Crystal record: Pb3P2O8 (C2)

This crystal was derived from Pb3V2O8 (C2) by replacing V by P.

Method
The geometry is from PBEsol (VASP, 520 eV cutoff) under symmetry constraints. Single-point runs followed with the hybrid HSE06 (VASP) and r2SCAN (VASP). Values from the machine-learned potential PET-OMat-S follow a separate relaxation.

Computing times, on virtual CPUs of a shared server
Method | k-points | One run
PBEsol (VASP) | 5×5×4 | 4 min on 1 CPU
r2SCAN (VASP) | 5×5×4 | 4.3 min on 2 CPUs
HSE06 (VASP) | 3×3×2 | 9.2 min on 2 CPUs
PET-OMat-S | n/a | under 1 s on 1 CPU
One run is the wall time to compute the 13-atom cell from scratch, at fixed geometry with those k-points, plus any analysis of its bands, orbitals and charges, which differs between methods.

The HSE06 k-mesh misses a band edge, which was reached by a step of 0.23 eV along the PBEsol bands. Spin-orbit coupling is left out of the properties listed below, though the crystal holds Pb. The formation energy's elemental references include orthorhombic P. In PBEsol, the conduction edge lies off the points of symmetry and was only roughly located, which at times puts the electron mass 10% or more off.

Structure
The crystal is monoclinic (C2). Its primitive cell in POSCAR format:
Pb3P2O8
1.0
4.5254 -2.988 0.0871
4.5254 2.988 0.0871
-3.0983 0 6.663
O P Pb
8 2 3
Direct
0.3325 0.256 0.9809
0.744 0.6675 0.0191
0.2539 0.3201 0.3114
0.6799 0.7461 0.6886
0.3238 0.7167 0.2469
0.7064 0.2716 0.7144
0.7284 0.2936 0.2856
0.2833 0.6762 0.7531
0.409 0.3952 0.2042
0.6048 0.591 0.7958
0.8266 0.7196 0.3653
0.2804 0.1734 0.6347
0.0035 0.9965 0

P has 4 O at 1.54 to 1.56 Å.

Properties
Property | Method and value
Band gap (eV) | PBEsol gives 3.62, HSE06 gives 4.97, r2SCAN gives 4.19
Formation energy (eV/atom) | PBEsol gives −1.964
Volume per atom (Å³) | PBEsol gives 13.98, PET-OMat-S gives 15.33
Bulk modulus (GPa) | PET-OMat-S gives 20
Harmonic-mean electron mass (m_e) | PBEsol gives 0.726

In PBEsol the gap is indirect; the valence edge is mainly O p and Pb s.

Stability
At 0 K, PET-OMat-S finds no imaginary vibration in a supercell of 52 atoms.